Relaxed structures: TiVO4

Films of TiVO4 with (100) faces were cut to different thicknesses. Each has the bulk's composition, and bare surfaces. Indices refer to the conventional cell of the ordered crystal (Cmmm). On the tetragonal axes of the simpler crystal in which Ti and V aren't told apart, (100) is of the type {110}. The in-plane lattice was held at the bulk's, and all atoms relaxed.

The (100) surface of TiVO4 (Cmmm), 6.4 Å film, spin-polarized, relaxed in PBEsol (VASP):
12
Lattice="6.5007 0 0 0 2.8773 0 0 0 18.7939" pbc="T T F"
O 3.25 0 6.369
Ti 3.25 1.439 7.45
O 1.213 1.439 7.654
O 5.288 1.439 7.654
V 0 0 8.087
O 3.25 0 8.979
O 0 0 9.815
V 3.25 0 10.707
O 2.037 1.439 11.14
O 4.464 1.439 11.14
Ti 0 1.439 11.344
O 0 0 12.425

The (100) surface of TiVO4 (Cmmm), 9.7 Å film, spin-polarized, relaxed in PBEsol (VASP):
18
Lattice="6.5007 0 0 0 2.8773 0 0 0 22.0144" pbc="T T F"
O 3.25 0 6.554
O 1.198 1.439 7.579
O 5.303 1.439 7.579
Ti 3.25 1.439 7.651
V 0 0 7.912
O 3.25 0 9.137
O 0 0 9.679
V 3.25 0 11.007
Ti 0 1.439 11.007
O 1.943 1.439 11.007
O 4.557 1.439 11.007
O 0 0 12.335
O 3.25 0 12.878
V 0 0 14.103
O 1.198 1.439 14.435
Ti 3.25 1.439 14.364
O 5.303 1.439 14.435
O 3.25 0 15.461

The (100) surface of TiVO4 (Cmmm), 12.9 Å film, spin-polarized, relaxed in PBEsol (VASP):
24
Lattice="6.5007 0 0 0 2.8773 0 0 0 25.2349" pbc="T T F"
O 3.25 0 6.337
Ti 3.25 1.439 7.423
O 1.205 1.439 7.56
O 5.296 1.439 7.56
V 0 0 7.971
O 3.25 0 8.933
O 0 0 9.709
V 3.25 0 10.698
O 1.984 1.439 10.952
O 4.517 1.439 10.952
Ti 0 1.439 11.172
O 0 0 12.329
O 3.25 0 12.906
Ti 3.25 1.439 14.063
O 1.267 1.439 14.283
O 5.234 1.439 14.283
V 0 0 14.537
O 3.25 0 15.526
O 0 0 16.302
V 3.25 0 17.264
O 2.045 1.439 17.675
O 4.456 1.439 17.675
Ti 0 1.439 17.812
O 0 0 18.898
